Relaxed structures: YScAl2N4

In YScAl2N4, every Sc atom was replaced by Ga or In. Each began in the structure of YScAl2N4, and the atoms and the lattice relaxed within its symmetry.

YGaAl2N4 (P2/m), held on the lattice of YScAl2N4, relaxed in PBEsol (VASP):
{"group": "P2/m", "cell": {"a": 5.32, "b": 3.118, "c": 5.4, "beta": 109.68}, "sites": [["Al", "1a", 0, 0, 0], ["Al", "1f", 0, 0.5, 0.5], ["Ga", "1e", 0.5, 0.5, 0], ["N", "2m", 0.2203, 0, 0.7514], ["N", "2n", 0.2269, 0.5, 0.2234], ["Y", "1g", 0.5, 0, 0.5]]}
